Orthorhombic In3GaAlAs5 from first principles

This crystal was derived from In3GaAlP5 (Imm2; itself made from InP by substitution) by replacing P by As.

r2SCAN: meta-GGA DFT (our DFT code), gave the structure
HSE06: hybrid DFT (our DFT code), at the r2SCAN geometry

Computing times, on virtual CPUs of a shared AMD EPYC server
Method | k-points | One run
r2SCAN (our DFT code) | 7×7×7 | 3.6 min on 1 CPU
HLE17 (VASP) | 7×7×7 | not given
HSE06 (our DFT code) | 4×4×4 | 2.2 min on 2 CPUs
One run is the wall time to compute the 10-atom cell from scratch, at fixed geometry with those k-points, plus any analysis of its bands, orbitals and charges, which differs between methods.

For the thermal conductivity, force constants were fitted to randomly displaced supercells, with k-meshes of their own, for the phonons' Boltzmann equation with three-phonon, four-phonon and isotope scattering. The crystal is perfect, ordered and at its 0 K volume, and conduction and scattering by electrons are left out. With r2SCAN or PBEsol, half of about 90 measured crystals came within a fifth and nine in ten within a factor of 2, not counting the softest and most anharmonic, for which no value is given. Where a gap was too narrow for Born charges, long-range dipole forces are left out, which in tests changed a value by up to about 10%. A random alloy can conduct several times less than an ordered one, and tens of times less if its masses differ widely. A learned potential lacks long-range dipole forces, and is typically 10 to 25% from DFT.

data_In3GaAlAs5
_symmetry_space_group_name_H-M 'Imm2'
_symmetry_Int_Tables_number 44
_cell_length_a 4.188
_cell_length_b 4.188
_cell_length_c 29.75
_cell_angle_alpha 90
_cell_angle_beta 90
_cell_angle_gamma 90
loop_
_atom_site_label
_atom_site_fract_x
_atom_site_fract_y
_atom_site_fract_z
Al1 0 0 0.9985
As1 0 0.5 0.3469
As2 0.5 0 0.2561
As3 0 0.5 0.1499
As4 0.5 0 0.0435
As5 0.5 0 0.4536
Ga1 0 0 0.8015
In1 0 0 0.4002
In2 0 0 0.2028
In3 0 0 0.597

Property | r2SCAN | HSE06
Band gap (eV) | 0.56 | 0.88
Formation energy (eV/atom) | −0.435 | n/a
Volume per atom (Å³) | 26.09 | n/a
Mean lattice thermal conductivity at 300 K (W/(m K)) | 16.0 | n/a

In r2SCAN the gap is direct; the valence edge is mainly As p; the conduction edge is mainly As s and In s. Local-orbital PBEsol in the program CP2K disagrees on the band gap, giving 0.00 eV. PBEsol in our DFT code disagrees on the band gap, giving 0.08 eV. The tight-binding model GFN1-xTB has no result, as it failed a test of convergence.

At 0 K, r2SCAN finds no imaginary vibration at the zone centre.